Relaxed structures: ZrRuIrAl

In ZrRuIrAl, one Ru atom in 8 was replaced by Co or Pd. All runs used one cell of 32 atoms, in which the atoms and the lattice relaxed.

Co substituting for Ru in ZrRuIrAl (F-43m), 1 in 8, spin-polarized, relaxed in r2SCAN (VASP):
{"group": "F-43m", "cell": {"a": 12.557}, "sites": [["Al", "16e", 0.1247, 0.1247, 0.3753], ["Al", "16e", 0.1253, 0.1253, 0.8747], ["Co", "4d", 0.25, 0.25, 0.75], ["Ir", "4a", 0, 0, 0], ["Ir", "4b", 0, 0, 0.5], ["Ir", "24g", 0.0003, 0.25, 0.75], ["Ru", "4c", 0.25, 0.25, 0.25], ["Ru", "24f", 0, 0, 0.2502], ["Zr", "16e", 0.1253, 0.1253, 0.1253], ["Zr", "16e", 0.1261, 0.1261, 0.6261]]}

Co substituting for Ru in ZrRuIrAl (F-43m), 1 in 8, spin-polarized, relaxed in PBEsol (Quantum ESPRESSO):
{"group": "F-43m", "cell": {"a": 12.479}, "sites": [["Al", "16e", 0.1244, 0.1244, 0.3756], ["Al", "16e", 0.1254, 0.1254, 0.8746], ["Co", "4d", 0.25, 0.25, 0.75], ["Ir", "4a", 0, 0, 0], ["Ir", "4b", 0, 0, 0.5], ["Ir", "24g", 0.0003, 0.25, 0.75], ["Ru", "4c", 0.25, 0.25, 0.25], ["Ru", "24f", 0, 0, 0.2502], ["Zr", "16e", 0.1253, 0.1253, 0.1253], ["Zr", "16e", 0.1265, 0.1265, 0.6265]]}

Pd substituting for Ru in ZrRuIrAl (F-43m), 1 in 8, relaxed in r2SCAN (VASP):
{"group": "F-43m", "cell": {"a": 12.593}, "sites": [["Al", "16e", 0.1238, 0.1238, 0.8762], ["Al", "16e", 0.1254, 0.1254, 0.3746], ["Ir", "4a", 0, 0, 0], ["Ir", "4b", 0, 0, 0.5], ["Ir", "24g", 0.0008, 0.25, 0.25], ["Pd", "4d", 0.25, 0.25, 0.75], ["Ru", "4c", 0.25, 0.25, 0.25], ["Ru", "24f", 0, 0, 0.2503], ["Zr", "16e", 0.1248, 0.1248, 0.6248], ["Zr", "16e", 0.1256, 0.1256, 0.1256]]}

Pd substituting for Ru in ZrRuIrAl (F-43m), 1 in 8, relaxed in PBEsol (Quantum ESPRESSO):
{"group": "F-43m", "cell": {"a": 12.522}, "sites": [["Al", "16e", 0.1237, 0.1237, 0.8763], ["Al", "16e", 0.1253, 0.1253, 0.3747], ["Ir", "4a", 0, 0, 0], ["Ir", "4b", 0, 0, 0.5], ["Ir", "24g", 0.0004, 0.25, 0.25], ["Pd", "4d", 0.25, 0.25, 0.75], ["Ru", "4c", 0.25, 0.25, 0.25], ["Ru", "24f", 0, 0, 0.2503], ["Zr", "16e", 0.1244, 0.1244, 0.6244], ["Zr", "16e", 0.1255, 0.1255, 0.1255]]}
